Relaxed structures: IrCuZn6

In IrCuZn6, one Cu atom in 4 was replaced by Ni or Au. All runs used one cell of 32 atoms, in which the atoms and the lattice relaxed.

Ni substituting for Cu in IrCuZn6 (Pmm2), 1 in 4, relaxed in r2SCAN:
{"group": "Imm2", "cell": {"a": 8.511, "b": 10.564, "c": 9.523}, "sites": [["Cu", "2a", 0, 0, 0.0815], ["Cu", "2a", 0, 0, 0.5834], ["Cu", "2b", 0, 0.5, 0.5802], ["Ir", "8e", 0.25, 0.249, 0.2505], ["Ni", "2b", 0, 0.5, 0.0837], ["Zn", "4c", 0.2485, 0.5, 0.2346], ["Zn", "4c", 0.2499, 0.5, 0.734], ["Zn", "4d", 0, 0.122, 0.3357], ["Zn", "4d", 0, 0.1221, 0.8335], ["Zn", "4d", 0, 0.2507, 0.5915], ["Zn", "4d", 0, 0.2523, 0.0912], ["Zn", "4d", 0, 0.378, 0.3324], ["Zn", "4d", 0, 0.379, 0.8377], ["Zn", "8e", 0.2478, 0.3745, 0.9982], ["Zn", "8e", 0.2499, 0.1273, 0.9963]]}

Ni substituting for Cu in IrCuZn6 (Pmm2), 1 in 4, relaxed in PBEsol:
{"group": "Imm2", "cell": {"a": 8.481, "b": 10.524, "c": 9.476}, "sites": [["Cu", "2a", 0, 0, 0.0817], ["Cu", "2a", 0, 0, 0.5833], ["Cu", "2b", 0, 0.5, 0.5805], ["Ir", "8e", 0.25, 0.2491, 0.2506], ["Ni", "2b", 0, 0.5, 0.084], ["Zn", "4c", 0.2485, 0.5, 0.2349], ["Zn", "4c", 0.25, 0.5, 0.7344], ["Zn", "4d", 0, 0.122, 0.3355], ["Zn", "4d", 0, 0.122, 0.8336], ["Zn", "4d", 0, 0.2506, 0.5908], ["Zn", "4d", 0, 0.2523, 0.0905], ["Zn", "4d", 0, 0.378, 0.3324], ["Zn", "4d", 0, 0.3791, 0.8375], ["Zn", "8e", 0.2479, 0.3746, 0.9982], ["Zn", "8e", 0.2499, 0.1271, 0.9966]]}

Au substituting for Cu in IrCuZn6 (Pmm2), 1 in 4, relaxed in r2SCAN:
{"group": "Imm2", "cell": {"a": 8.586, "b": 10.639, "c": 9.564}, "sites": [["Au", "2b", 0, 0.5, 0.0803], ["Cu", "2a", 0, 0, 0.0801], ["Cu", "2a", 0, 0, 0.5813], ["Cu", "2b", 0, 0.5, 0.5791], ["Ir", "8e", 0.2499, 0.2503, 0.7509], ["Zn", "4c", 0.2436, 0, 0.7397], ["Zn", "4c", 0.2493, 0, 0.2341], ["Zn", "4d", 0, 0.1213, 0.3338], ["Zn", "4d", 0, 0.1238, 0.8354], ["Zn", "4d", 0, 0.243, 0.0938], ["Zn", "4d", 0, 0.2497, 0.5923], ["Zn", "4d", 0, 0.3745, 0.3383], ["Zn", "4d", 0, 0.3772, 0.827], ["Zn", "8e", 0.2446, 0.1303, 0.4968], ["Zn", "8e", 0.2499, 0.1262, 0.9974]]}

Au substituting for Cu in IrCuZn6 (Pmm2), 1 in 4, relaxed in PBEsol:
{"group": "Imm2", "cell": {"a": 8.554, "b": 10.591, "c": 9.517}, "sites": [["Au", "2b", 0, 0.5, 0.0814], ["Cu", "2a", 0, 0, 0.0806], ["Cu", "2a", 0, 0, 0.5815], ["Cu", "2b", 0, 0.5, 0.5795], ["Ir", "8e", 0.25, 0.2502, 0.7507], ["Zn", "4c", 0.2433, 0, 0.7398], ["Zn", "4c", 0.2495, 0, 0.2343], ["Zn", "4d", 0, 0.1213, 0.3337], ["Zn", "4d", 0, 0.1237, 0.8356], ["Zn", "4d", 0, 0.2434, 0.0928], ["Zn", "4d", 0, 0.2497, 0.5918], ["Zn", "4d", 0, 0.3748, 0.3383], ["Zn", "4d", 0, 0.3773, 0.8276], ["Zn", "8e", 0.2447, 0.1299, 0.4966], ["Zn", "8e", 0.25, 0.3739, 0.4975]]}
